HfTa3Se3O5 (Pmm2)

HfTa3Se3O5 was modelled from HfV3O8 (Pmmm; itself made from VO2 by substitution) by replacing V by Ta, then replacing 37.5% of the O by Se in an ordered pattern.

PBEsol: plane-wave DFT, gave the structure
MACE-MPA-0: machine-learned potential, relaxed for itself

Computing times, on virtual CPUs of a shared Intel Xeon (Granite Rapids) server
Method | k-points | One run
PBEsol | 10×4×4 | 3.1 min on 1 CPU
r2SCAN | 10×4×4 | 3.9 min on 1 CPU
MACE-MPA-0 | n/a | under 1 s on 1 CPU
One run is the wall time to compute the 12-atom cell from scratch, at fixed geometry with those k-points, plus any analysis of its bands, orbitals and charges, which differs between methods.

The cell's proportions changed by 32% as it relaxed. A machine-learned potential finds that this structure, once disturbed, distorts and gains at least 63 meV per atom. The density of states is a broadened average over interpolated bands, and can be 20% or more from the value at the Fermi level itself.

The crystal is orthorhombic (Pmm2). Its primitive cell in fractional coordinates:
a, b, c = 3.202, 8.862, 6.627 Å; α, β, γ = 90°, 90°, 90°
O 0 0.9776 0.6945
O 0 0.9776 0.3055
O 0 0.5204 0.1895
O 0 0.5204 0.8105
O 0.5 0.8002 0
Se 0.5 0.273 0.5
Se 0.5 0.7104 0.5
Se 0.5 0.1911 0
Ta 0 0.9754 0
Ta 0.5 0.9874 0.5
Ta 0 0.4925 0.5
Hf 0.5 0.574 0

Property | Method and value
Formation energy (eV/atom) | PBEsol gives −1.936, MACE-MPA-0 gives −2.046
Volume per atom (Å³) | PBEsol gives 15.67, MACE-MPA-0 gives 16.14
Density of states within 0.4 eV of E_F (states/eV per atom) | PBEsol gives 0.38

It has no band gap in PBEsol, and the states at the Fermi level are mainly Ta d.

At 0 K, MACE-MPA-0 finds it unstable, with imaginary vibration at the zone centre (down to 29i cm⁻¹).